Relaxed structures: MnSb2O6

In MnSb2O6, every Sb atom was replaced by As or Bi. Each began in the structure of MnSb2O6, and the atoms and the lattice relaxed within its symmetry.

MnSb2O6 (P-31m), spin-polarized, relaxed in r2SCAN (VASP):
{"group": "P-31m", "cell": {"a": 5.216, "c": 4.639}, "sites": [["Mn", "1a", 0, 0, 0], ["O", "6k", 0, 0.3563, 0.2687], ["Sb", "2d", "1/3", "2/3", 0.5]]}

MnSb2O6 (P-31m), spin-polarized, relaxed in PBEsol (VASP):
{"group": "P-31m", "cell": {"a": 5.227, "c": 4.596}, "sites": [["Mn", "1a", 0, 0, 0], ["O", "6k", 0, 0.3532, 0.2644], ["Sb", "2d", "1/3", "2/3", 0.5]]}

MnSb2O6 (P-31m), spin-polarized, relaxed in N12 (VASP):
{"group": "P-31m", "cell": {"a": 5.182, "c": 4.589}, "sites": [["Mn", "1a", 0, 0, 0], ["O", "6k", 0, 0.3542, 0.2684], ["Sb", "2d", "1/3", "2/3", 0.5]]}

MnAs2O6 (P-31m), spin-polarized, relaxed in r2SCAN (VASP):
{"group": "P-31m", "cell": {"a": 4.815, "c": 4.686}, "sites": [["As", "2d", "1/3", "2/3", 0.5], ["Mn", "1a", 0, 0, 0], ["O", "6k", 0, 0.3679, 0.2827]]}

MnAs2O6 (P-31m), spin-polarized, relaxed in PBEsol (VASP):
{"group": "P-31m", "cell": {"a": 4.838, "c": 4.651}, "sites": [["As", "2d", "1/3", "2/3", 0.5], ["Mn", "1a", 0, 0, 0], ["O", "6k", 0, 0.3658, 0.2785]]}

MnAs2O6 (P-31m), spin-polarized, relaxed in N12 (VASP):
{"group": "P-31m", "cell": {"a": 4.797, "c": 4.627}, "sites": [["As", "2d", "1/3", "2/3", 0.5], ["Mn", "1a", 0, 0, 0], ["O", "6k", 0, 0.3659, 0.2814]]}

MnBi2O6 (P-31m), spin-polarized, not the ground state, relaxed in PBEsol (VASP):
{"group": "P-31m", "cell": {"a": 5.46, "c": 4.33}, "sites": [["Bi", "2d", "1/3", "2/3", 0.5], ["Mn", "1a", 0, 0, 0], ["O", "6k", 0, 0.3013, 0.2297]]}

MnBi2O6 (P-31m), spin-polarized, not the ground state, relaxed in N12 (VASP):
{"group": "P-31m", "cell": {"a": 5.443, "c": 4.328}, "sites": [["Bi", "2d", "1/3", "2/3", 0.5], ["Mn", "1a", 0, 0, 0], ["O", "6k", 0, 0.3015, 0.2316]]}

MnAs2O6 (P-31m), held on the lattice of MnSb2O6, spin-polarized, relaxed in r2SCAN (VASP):
{"group": "P-31m", "cell": {"a": 5.216, "c": 4.639}, "sites": [["As", "2d", "1/3", "2/3", 0.5], ["Mn", "1a", 0, 0, 0], ["O", "6k", 0, 0.3739, 0.2849]]}

MnAs2O6 (P-31m), held on the lattice of MnSb2O6, spin-polarized, relaxed in PBEsol (VASP):
{"group": "P-31m", "cell": {"a": 5.227, "c": 4.595}, "sites": [["As", "2d", "1/3", "2/3", 0.5], ["Mn", "1a", 0, 0, 0], ["O", "6k", 0, 0.371, 0.2813]]}

MnAs2O6 (P-31m), held on the lattice of MnSb2O6, spin-polarized, relaxed in N12 (VASP):
{"group": "P-31m", "cell": {"a": 5.182, "c": 4.589}, "sites": [["As", "2d", "1/3", "2/3", 0.5], ["Mn", "1a", 0, 0, 0], ["O", "6k", 0, 0.3718, 0.2846]]}
